Relaxed structures: Sr2CaWO6

Hydrostatic pressure was applied to Sr2CaWO6. The atoms and the lattice relaxed at each pressure.

Sr2CaWO6 (Fm-3m), unstable to distortion according to a learned potential, relaxed in PBEsol (Quantum ESPRESSO):
{"group": "Fm-3m", "cell": {"a": 8.219}, "sites": [["Ca", "4b", 0, 0, 0.5], ["O", "24e", 0, 0, 0.2322], ["Sr", "8c", 0.25, 0.25, 0.25], ["W", "4a", 0, 0, 0]]}

Sr2CaWO6 (Fm-3m), at 2 GPa, relaxed in PBEsol (Quantum ESPRESSO):
{"group": "Fm-3m", "cell": {"a": 8.178}, "sites": [["Ca", "4b", 0, 0, 0.5], ["O", "24e", 0, 0, 0.2327], ["Sr", "8c", 0.25, 0.25, 0.25], ["W", "4a", 0, 0, 0]]}

Sr2CaWO6 (Fm-3m), at 4 GPa, relaxed in PBEsol (Quantum ESPRESSO):
{"group": "Fm-3m", "cell": {"a": 8.14}, "sites": [["Ca", "4b", 0, 0, 0.5], ["O", "24e", 0, 0, 0.2333], ["Sr", "8c", 0.25, 0.25, 0.25], ["W", "4a", 0, 0, 0]]}

Sr2CaWO6 (Fm-3m), at 6 GPa, relaxed in PBEsol (Quantum ESPRESSO):
{"group": "Fm-3m", "cell": {"a": 8.104}, "sites": [["Ca", "4b", 0, 0, 0.5], ["O", "24e", 0, 0, 0.2337], ["Sr", "8c", 0.25, 0.25, 0.25], ["W", "4a", 0, 0, 0]]}

Sr2CaWO6 (Fm-3m), at 8 GPa, relaxed in PBEsol (Quantum ESPRESSO):
{"group": "Fm-3m", "cell": {"a": 8.071}, "sites": [["Ca", "4b", 0, 0, 0.5], ["O", "24e", 0, 0, 0.2342], ["Sr", "8c", 0.25, 0.25, 0.25], ["W", "4a", 0, 0, 0]]}
